SrPbCr2O8 (I-4m2)

This crystal was modelled from SrCaCr2O8 (I-4m2) by replacing Ca by Pb.

The geometry is from HSE06 (our DFT code, 420 eV cutoff) under symmetry constraints. Values from r2SCAN (our DFT code), the hybrid CAM-B3LYP+SOC (our DFT code) and the machine-learned potential PET-OMAD-S follow a separate relaxation.

Computing times, on virtual CPUs of a shared AMD EPYC server
Method | k-points | One run
HSE06 (our DFT code) | 5×5×5 | 56 s on 4 CPUs
r2SCAN (our DFT code) | 5×5×5 | 47 s on 1 CPU
SCAN+rVV10 (VASP) | 5×5×5 | not given
LAK (VASP) | 5×5×5 | not given
CAM-B3LYP+SOC (our DFT code) | 3×3×3 | 2.8 min on 4 CPUs
HSE06+BSE (VASP) | 5×5×5 | not given
PET-OMAD-S | n/a | under 1 s on 1 CPU
One run is the wall time to compute the 12-atom cell from scratch, at fixed geometry with those k-points, plus any analysis of its bands, orbitals and charges, which differs between methods. Semilocal runs correct the energies, forces and stresses of CAM-B3LYP+SOC (our DFT code) for a coarse k-mesh, and a single run's time leaves them out. The time of a method with +BSE in its name includes its semilocal bands and screening, but not the run whose gap it borrows.

The CAM-B3LYP+SOC k-mesh misses a band edge, which was reached by a step of 0.18 eV along the r2SCAN bands. The properties listed below are for a state with no moment on Cr. CAM-B3LYP is a long-range-corrected hybrid that was made for molecules, and leaves out a solid's screening. CAM-B3LYP typically makes a semiconductor's gap 2.5 eV too wide.

Tetragonal, I-4m2 (No. 119), with a = 7.595 Å, c = 6.529 Å
O 8i (0.170, 0, 0.348), 8i (0, 0.329, 0.099)
Pb 2d (1/2, 0, 1/4)
Cr 2b (0, 0, 1/2), 2c (0, 1/2, 1/4)
Sr 2a (0, 0, 0)

Property | Method and value
Band gap (eV) | HSE06 gives 3.84, r2SCAN gives 2.67, CAM-B3LYP+SOC gives 6.80
Formation energy (eV/atom) | HSE06 gives −1.825, r2SCAN gives −2.152
Volume per atom (Å³) | HSE06 gives 15.69, r2SCAN gives 15.53, CAM-B3LYP+SOC gives 15.70, PET-OMAD-S gives 15.36
Bulk modulus (GPa) | HSE06 gives 61, r2SCAN gives 67, CAM-B3LYP+SOC gives 64, PET-OMAD-S gives 61
Harmonic-mean electron mass (m_e) | r2SCAN gives 1.964
Harmonic-mean hole mass (m_e) | r2SCAN gives 1.98
Shear modulus (GPa) | HSE06 gives 19, r2SCAN gives 18, CAM-B3LYP+SOC gives 19, PET-OMAD-S gives 19
Debye temperature from elasticity (K) | HSE06 gives 268, r2SCAN gives 261, CAM-B3LYP+SOC gives 270, PET-OMAD-S gives 267

In HSE06 the gap is indirect. Excitons were added by the Bethe-Salpeter equation (HSE06+BSE, in VASP), on r2SCAN bands moved rigidly to the gap of HSE06. In tests, such excitons' binding energies lay 10 to 90% above those of published calculations. The ions are held still. In a polar crystal their screening weakens the real binding, at times severalfold if it is well under 1 eV. HSE06's gap is often 1 to 3 eV too narrow in a wide-gap crystal, and about 1 eV in a thin film, which puts the excitons too low by as much, and an index up to 15% too high. In HSE06+BSE, the lowest direct exciton's binding energy is 2.10 eV and the lowest bright exciton's energy is 2.48 eV. The binding energy counts from the smallest direct gap, and that exciton is dark or weak.

At 0 K, PBEsol in our DFT code finds no imaginary vibration at the zone centre.